Relaxed structures: NbMoS4

In NbMoS4, one Nb atom in 4 was replaced by In or Ta. All runs used one cell of 24 atoms, in which the atoms and the lattice relaxed.

In substituting for Nb in NbMoS4 (P-6m2), 1 in 4, relaxed in PBE+D3(BJ):
{"group": "P-6m2", "cell": {"a": 6.507, "c": 12.024}, "sites": [["In", "1b", 0, 0, 0.5], ["Mo", "1e", "2/3", "1/3", 0], ["Mo", "3j", 0.1667, 0.3334, 0], ["Nb", "3k", 0.0114, 0.5057, 0.5], ["S", "2g", 0, 0, 0.1273], ["S", "2i", "2/3", "1/3", 0.3711], ["S", "6n", 0.1748, 0.3496, 0.3618], ["S", "6n", 0.5002, 0.0003, 0.1272]]}

Ta substituting for Nb in NbMoS4 (P-6m2), 1 in 4, relaxed in PBE+D3(BJ):
{"group": "P-6m2", "cell": {"a": 6.454, "c": 11.98}, "sites": [["Mo", "1e", "2/3", "1/3", 0], ["Mo", "3j", 0.1666, 0.3333, 0], ["Nb", "3k", 0.5014, 0.0028, 0.5], ["S", "2g", 0, 0, 0.1284], ["S", "2i", "2/3", "1/3", 0.3661], ["S", "6n", 0, 0.5, 0.1283], ["S", "6n", 0.1665, 0.333, 0.3675], ["Ta", "1b", 0, 0, 0.5]]}
